Monoclinic Ag3Al2GaSe6 from first principles

This crystal was modelled from AgAlSe2 (P-4m2) by replacing 33.3% of the Al by Ga in an ordered pattern.

Method
The geometry is from r2SCAN (our DFT code, 500 eV cutoff) under symmetry constraints. Single-point runs followed with the hybrid HSE06 (VASP). Values from PBEsol (our DFT code) follow a separate relaxation.

Computing times, on virtual CPUs of a shared AMD EPYC server
Method | k-points | One run
r2SCAN (our DFT code) | 5×5×4 | 3 min on 1 CPU
r2SCAN (VASP) | 5×5×4 | not given
PBEsol (our DFT code) | 5×5×4 | 2.4 min on 1 CPU
rSCAN (VASP) | 5×5×4 | not given
HSE06 (VASP) | 3×3×2 | not given
r2SCAN0 (our DFT code) | 3×3×2 | 2 min on 2 CPUs
One run is the wall time to compute the 12-atom cell from scratch, at fixed geometry with those k-points, plus any analysis of its bands, orbitals and charges, which differs between methods. Semilocal runs correct the energies, forces and stresses of r2SCAN0 (our DFT code) for a coarse k-mesh, and a single run's time leaves them out.

Structure
The crystal is monoclinic (C2). Its primitive cell in POSCAR format:
Ag3Al2GaSe6
1.0
3.9427 -3.9427 0
-3.9426 0.0001 -6.3462
3.9433 3.9433 -6.3467
Ga Al Se Ag
1 2 6 3
Direct
0.6665 0.3333 0.1667
0.9999 0.9996 0.5001
0.3336 0.6671 0.8332
0.5725 0.6494 0.0735
0.9087 0.3136 0.4086
0.2405 0.9804 0.7396
0.9284 0.3531 0.9247
0.2564 0.0173 0.2599
0.5934 0.6863 0.5938
0.9999 0.0002 0.9988
0.3331 0.6665 0.3345
0.6671 0.3333 0.6667

Stability
At 0 K, r2SCAN finds no imaginary vibration at the zone centre.

Properties
Property | r2SCAN | HSE06 | PBEsol
Band gap (eV) | 0.95 | 1.50 | 0.35
Formation energy (eV/atom) | −0.639 | n/a | −0.485
Volume per atom (Å³) | 24.67 | n/a | 24.13
Bulk modulus (GPa) | n/a | n/a | 61
Harmonic-mean electron mass (m_e) | 0.138 | n/a | 0.071
Harmonic-mean hole mass (m_e) | 0.33 | n/a | 0.16

In r2SCAN the gap is direct in this ordered cell; the valence edge is mainly Se p and Ag d. r2SCAN0 typically makes a semiconductor's gap 0.7 eV too wide. The hybrid r2SCAN0 in our DFT code disagrees on the band gap, giving 2.49 eV.